Relaxed structures: CoNi4Si10

The amount of As in CoNi4Si10 was varied, by putting it in place of one Si atom (site 3 of 3) in cells of 30 and 15 atoms. In each cell the atoms and the lattice relaxed.

CoNi4Si10 (I4/mmm), relaxed in TPSS (VASP):
{"group": "I4/mmm", "cell": {"a": 3.811, "c": 26.606}, "sites": [["Co", "2b", 0, 0, 0.5], ["Ni", "4e", 0, 0, 0.1007], ["Ni", "4e", 0, 0, 0.2999], ["Si", "4d", 0, 0.5, 0.25], ["Si", "8g", 0, 0.5, 0.049], ["Si", "8g", 0, 0.5, 0.1496]]}

As substituting for Si (site 3 of 3) in CoNi4Si10 (I4/mmm), 5% As, relaxed in PBE (VASP):
30
Lattice="-3.821 3.8181 0 -3.8953 -3.8925 0 -1.9477 -1.9462 13.554" pbc="T T T"
Si -3.877 -1.965 1.31
Si -5.787 -0.056 1.308
Si -1.929 -0.019 1.307
As -3.84 1.89 1.321
Ni -3.896 -3.857 2.766
Ni -3.858 -0.073 2.766
Si -3.877 -1.965 4.081
Si -5.787 -0.056 4.071
Si -1.929 -0.019 4.071
Si -3.84 1.89 4.134
Ni -5.795 -1.982 5.452
Ni -1.959 -1.948 5.452
Si -5.824 -3.911 6.794
Si -7.735 -2.002 6.796
Si -3.877 -1.965 6.795
Si -5.787 -0.056 6.794
Ni -7.714 -0.077 8.141
Ni -3.86 -0.034 8.141
Si -5.824 -3.911 9.495
Si -7.735 -2.002 9.5
Si -3.877 -1.965 9.495
Si -5.787 -0.056 9.49
Ni -5.806 -1.989 10.81
Ni -1.947 -1.941 10.81
Si -5.824 -3.911 12.206
Si -7.735 -2.002 12.201
Si -3.877 -1.965 12.204
Si -5.787 -0.056 12.153
Co -7.726 -3.928 13.5
Co -3.923 -3.894 13.5

As substituting for Si (site 3 of 3) in CoNi4Si10 (I4/mmm), 10% As, relaxed in PBE (VASP):
15
Lattice="0 -3.8609 0 -3.8577 0 0 1.9289 -1.9304 -13.755" pbc="T T T"
Si 0 -1.93 -12.452
As -1.929 -3.861 -12.426
Ni -1.929 -1.93 -10.894
Si 0 -1.93 -9.583
Si -1.929 -3.861 -9.527
Ni 0 -3.861 -8.175
Si -1.929 -3.861 -6.833
Si 0 -1.93 -6.839
Ni -1.929 -1.93 -5.483
Si -1.929 -3.861 -4.131
Si 0 -1.93 -4.134
Ni 0 -3.861 -2.815
Si 0 -1.93 -1.452
Si -1.929 -3.861 -1.413
Co -1.929 -1.93 -0.129

As substituting for Si (site 3 of 3) in CoNi4Si10 (I4/mmm), 10% As, relaxed in TPSS (VASP):
15
Lattice="0 -3.8274 0 -3.8274 0 0 1.9137 -1.9137 -13.6162" pbc="T T T"
As -1.914 -3.827 -12.299
Si 0 -1.914 -12.32
Ni -1.914 -1.914 -10.779
Si 0 -1.914 -9.485
Si -1.914 -3.827 -9.426
Ni 0 -3.827 -8.09
Si -1.914 -3.827 -6.764
Si 0 -1.914 -6.77
Ni -1.914 -1.914 -5.431
Si -1.914 -3.827 -4.092
Si 0 -1.914 -4.097
Ni 0 -3.827 -2.793
Si -1.914 -3.827 -1.402
Si 0 -1.914 -1.441
Co -1.914 -1.914 -0.124
